Relaxed structures: ReO3

In ReO3, every Re atom was replaced by Mo, W or Os. Each began in the structure of ReO3, and the atoms and the lattice relaxed within its symmetry.

ReO3 (Pm-3m), relaxed in LAK (VASP):
{"group": "Pm-3m", "cell": {"a": 3.784}, "sites": [["O", "3d", 0, 0, 0.5], ["Re", "1a", 0, 0, 0]]}

MoO3 (Pm-3m), unstable to distortion according to a learned potential, relaxed in LDA (GPAW):
{"group": "Pm-3m", "cell": {"a": 3.747}, "sites": [["Mo", "1a", 0, 0, 0], ["O", "3d", 0, 0, 0.5]]}

OsO3 (Pm-3m), relaxed in r2SCAN (VASP) (doubtful: two programs disagree under PBEsol):
{"group": "Pm-3m", "cell": {"a": 3.747}, "sites": [["O", "3d", 0, 0, 0.5], ["Os", "1a", 0, 0, 0]]}

OsO3 (Pm-3m), relaxed in PBEsol (VASP) (doubtful: two programs disagree under PBEsol):
{"group": "Pm-3m", "cell": {"a": 3.746}, "sites": [["O", "3d", 0, 0, 0.5], ["Os", "1a", 0, 0, 0]]}

OsO3 (Pm-3m), relaxed in LDA (GPAW):
{"group": "Pm-3m", "cell": {"a": 3.674}, "sites": [["O", "3d", 0, 0, 0.5], ["Os", "1a", 0, 0, 0]]}

OsO3 (Pm-3m), relaxed in LAK (VASP):
{"group": "Pm-3m", "cell": {"a": 3.771}, "sites": [["O", "3d", 0, 0, 0.5], ["Os", "1a", 0, 0, 0]]}

OsO3 (Pm-3m), relaxed in optB88-vdW (CP2K):
{"group": "Pm-3m", "cell": {"a": 3.751}, "sites": [["O", "3d", 0, 0, 0.5], ["Os", "1a", 0, 0, 0]]}

MoO3 (Pm-3m), held on the lattice of ReO3, relaxed in r2SCAN (VASP):
{"group": "Pm-3m", "cell": {"a": 3.765}, "sites": [["Mo", "1a", 0, 0, 0], ["O", "3d", 0, 0, 0.5]]}

MoO3 (Pm-3m), held on the lattice of ReO3, relaxed in PBEsol (VASP):
{"group": "Pm-3m", "cell": {"a": 3.768}, "sites": [["Mo", "1a", 0, 0, 0], ["O", "3d", 0, 0, 0.5]]}

MoO3 (Pm-3m), held on the lattice of ReO3, relaxed in LDA (GPAW):
{"group": "Pm-3m", "cell": {"a": 3.702}, "sites": [["Mo", "1a", 0, 0, 0], ["O", "3d", 0, 0, 0.5]]}

MoO3 (Pm-3m), held on the lattice of ReO3, relaxed in LAK (VASP):
{"group": "Pm-3m", "cell": {"a": 3.784}, "sites": [["Mo", "1a", 0, 0, 0], ["O", "3d", 0, 0, 0.5]]}
